Trigonal InB5P4As2 from first principles

This crystal was built from InAl5P4Sb2 (P3m1; itself made from AlP by substitution) by replacing Sb by As, then replacing Al by B.

Our DFT code relaxed the cell in r2SCAN, with our DFT code's soft PAW datasets, plane waves to 500 eV, Gaussian smearing of 0.1 eV. A copy was also relaxed with PBEsol (our DFT code) and the machine-learned potential PET-OMat-S.

Computing times, on virtual CPUs of a shared AMD EPYC server
Method | k-points | One run
r2SCAN (our DFT code) | 11×11×2 | 58 s on 1 CPU
PBEsol (our DFT code) | 11×11×2 | 33 s on 1 CPU
SCAN (GPAW) | 11×11×2 | not given
MS0 (VASP) | 11×11×2 | not given
HSE06 (our DFT code) | 10×10×2 | 96 s on 4 CPUs
PET-OMat-S | n/a | under 1 s on 1 CPU
One run is the wall time to compute the 12-atom cell from scratch, at fixed geometry with those k-points, plus any analysis of its bands, orbitals and charges, which differs between methods.

An atom moved by 1.3 Å as the cell relaxed, so its bonds may not be those that it was built with. The cell's proportions changed by 23% as it relaxed. A machine-learned potential finds that this structure, once disturbed, distorts and gains at least 23 meV per atom. The formation energy's elemental references include orthorhombic P. The density of states is a broadened average over interpolated bands, and can be 20% or more from the value at the Fermi level itself.

The crystal is trigonal (P3m1). Its primitive cell in POSCAR format:
InB5P4As2
1.0
3.2096 0 0
-1.6048 2.7796 0
0 0 19.6413
B P In As
5 4 1 2
Direct
0 0 0.0305
0.3333 0.6667 0.1629
0.6667 0.3333 0.3074
0 0 0.4406
0.6667 0.3333 0.8971
0.3333 0.6667 0.064
0 0 0.3405
0.3333 0.6667 0.4737
0 0 0.9303
0.3333 0.6667 0.6095
0.6667 0.3333 0.2018
0.6667 0.3333 0.7916

Property | r2SCAN | PBEsol | PET-OMat-S
Formation energy (eV/atom) | −0.242 | −0.201 | −0.184
Volume per atom (Å³) | 14.60 | 14.24 | 14.67
Density of states within 0.4 eV of E_F (states/eV per atom) | 0.14 | 0.16 | n/a
Highest phonon at Γ (cm⁻¹) | 790 | 776 | 773

It has no band gap in r2SCAN. It has none in HSE06 either.

At 0 K, r2SCAN finds no imaginary vibration at the zone centre, though PBEsol finds it unstable against strain.